Relaxed structures: Sb2SeTe2

In Sb2SeTe2, a fraction x of the Se atoms was replaced by S. Every composition used one cell of 10 atoms with 2 of these sites, and the atoms and the lattice relaxed.

Sb2SeTe2 (P2/m), relaxed in vdW-DF3-opt2 (Quantum ESPRESSO):
{"group": "P2/m", "cell": {"a": 7.307, "b": 4.228, "c": 10.313, "beta": 102.21}, "sites": [["Sb", "2m", 0.4001, 0, 0.204], ["Sb", "2n", 0.1104, 0.5, 0.801], ["Se", "2m", 0.2262, 0, 0.6515], ["Te", "1a", 0, 0, 0], ["Te", "1e", 0.5, 0.5, 0], ["Te", "2n", 0.2774, 0.5, 0.3757]]}

Sb2SeTe2 (P2/m), relaxed in r2SCAN+D3(BJ) (VASP):
{"group": "P2/m", "cell": {"a": 7.244, "b": 4.192, "c": 10.478, "beta": 101.64}, "sites": [["Sb", "2m", 0.3974, 0, 0.1995], ["Sb", "2n", 0.1134, 0.5, 0.8057], ["Se", "2m", 0.2321, 0, 0.6611], ["Te", "1a", 0, 0, 0], ["Te", "1e", 0.5, 0.5, 0], ["Te", "2n", 0.2729, 0.5, 0.3666]]}

Sb2SeTe2 (P2/m), relaxed in HSE06+D3(BJ) (VASP):
{"group": "P2/m", "cell": {"a": 7.132, "b": 4.115, "c": 10.046, "beta": 102.86}, "sites": [["Sb", "2m", 0.4021, 0, 0.2059], ["Sb", "2n", 0.1088, 0.5, 0.7999], ["Se", "2m", 0.2203, 0, 0.6478], ["Te", "1a", 0, 0, 0], ["Te", "1e", 0.5, 0.5, 0], ["Te", "2n", 0.2823, 0.5, 0.379]]}

Sb4SeSTe4 (Pm), relaxed in rev-vdW-DF2 (VASP):
{"group": "Pm", "cell": {"a": 7.252, "b": 4.205, "c": 10.297, "beta": 101.58}, "sites": [["S", "1a", 0.7625, 0, 0.3336], ["Sb", "1a", 0.4075, 0, 0.2117], ["Sb", "1a", 0.6071, 0, 0.7996], ["Sb", "1b", 0.1095, 0.5, 0.7982], ["Sb", "1b", 0.8815, 0.5, 0.1984], ["Se", "1a", 0.2278, 0, 0.6505], ["Te", "1a", 0.0003, 0, 0.0039], ["Te", "1b", 0.2768, 0.5, 0.3806], ["Te", "1b", 0.4994, 0.5, 0.001], ["Te", "1b", 0.7275, 0.5, 0.6226]]}

Sb4SeSTe4 (Pm), relaxed in vdW-DF3-opt2 (Quantum ESPRESSO):
{"group": "Pm", "cell": {"a": 7.262, "b": 4.208, "c": 10.253, "beta": 101.7}, "sites": [["S", "1a", 0.7625, 0, 0.3347], ["Sb", "1a", 0.4083, 0, 0.2128], ["Sb", "1a", 0.6076, 0, 0.7996], ["Sb", "1b", 0.109, 0.5, 0.7969], ["Sb", "1b", 0.8816, 0.5, 0.1983], ["Se", "1a", 0.227, 0, 0.6494], ["Te", "1a", 0.9999, 0, 0.0039], ["Te", "1b", 0.2777, 0.5, 0.3816], ["Te", "1b", 0.4994, 0.5, 0.001], ["Te", "1b", 0.727, 0.5, 0.6218]]}

Sb4SeSTe4 (Pm), relaxed in r2SCAN+D3(BJ) (VASP):
{"group": "Pm", "cell": {"a": 7.205, "b": 4.172, "c": 10.422, "beta": 100.99}, "sites": [["S", "1a", 0.7554, 0, 0.3251], ["Sb", "1a", 0.4062, 0, 0.2109], ["Sb", "1a", 0.612, 0, 0.8066], ["Sb", "1b", 0.1114, 0.5, 0.7987], ["Sb", "1b", 0.8764, 0.5, 0.1906], ["Se", "1a", 0.2343, 0, 0.6588], ["Te", "1a", 0.9996, 0, 0.0028], ["Te", "1b", 0.273, 0.5, 0.3732], ["Te", "1b", 0.4988, 0.5, 0.0014], ["Te", "1b", 0.7328, 0.5, 0.6317]]}

Sb4SeSTe4 (Pm), relaxed in HSE06+D3(BJ) (VASP):
{"group": "Pm", "cell": {"a": 7.07, "b": 4.101, "c": 9.988, "beta": 102.19}, "sites": [["S", "1a", 0.768, 0, 0.3387], ["Sb", "1a", 0.4084, 0, 0.2117], ["Sb", "1a", 0.6032, 0, 0.7949], ["Sb", "1b", 0.1084, 0.5, 0.7985], ["Sb", "1b", 0.8851, 0.5, 0.2015], ["Se", "1a", 0.2205, 0, 0.6469], ["Te", "1a", 0, 0, 0.0045], ["Te", "1b", 0.2831, 0.5, 0.3845], ["Te", "1b", 0.5003, 0.5, 0.0008], ["Te", "1b", 0.7231, 0.5, 0.6179]]}

Sb2STe2 (P2/m), relaxed in vdW-DF3-opt2 (Quantum ESPRESSO):
{"group": "P2/m", "cell": {"a": 7.183, "b": 4.184, "c": 10.212, "beta": 100.9}, "sites": [["S", "2m", 0.239, 0, 0.6642], ["Sb", "2m", 0.3992, 0, 0.2091], ["Sb", "2n", 0.1173, 0.5, 0.7981], ["Te", "1a", 0, 0, 0], ["Te", "1e", 0.5, 0.5, 0], ["Te", "2n", 0.2711, 0.5, 0.384]]}

Sb2STe2 (P2/m), relaxed in r2SCAN+D3(BJ) (VASP):
{"group": "P2/m", "cell": {"a": 7.132, "b": 4.15, "c": 10.358, "beta": 100.11}, "sites": [["S", "2m", 0.2471, 0, 0.6738], ["Sb", "2m", 0.3959, 0, 0.2047], ["Sb", "2n", 0.1215, 0.5, 0.8033], ["Te", "1a", 0, 0, 0], ["Te", "1e", 0.5, 0.5, 0], ["Te", "2n", 0.2643, 0.5, 0.3748]]}

Sb2STe2 (P2/m), relaxed in HSE06+D3(BJ) (VASP):
{"group": "P2/m", "cell": {"a": 7.034, "b": 4.073, "c": 9.973, "beta": 101.67}, "sites": [["S", "2m", 0.2331, 0, 0.6625], ["Sb", "2m", 0.4025, 0, 0.2106], ["Sb", "2n", 0.1148, 0.5, 0.7985], ["Te", "1a", 0, 0, 0], ["Te", "1e", 0.5, 0.5, 0], ["Te", "2n", 0.276, 0.5, 0.3858]]}
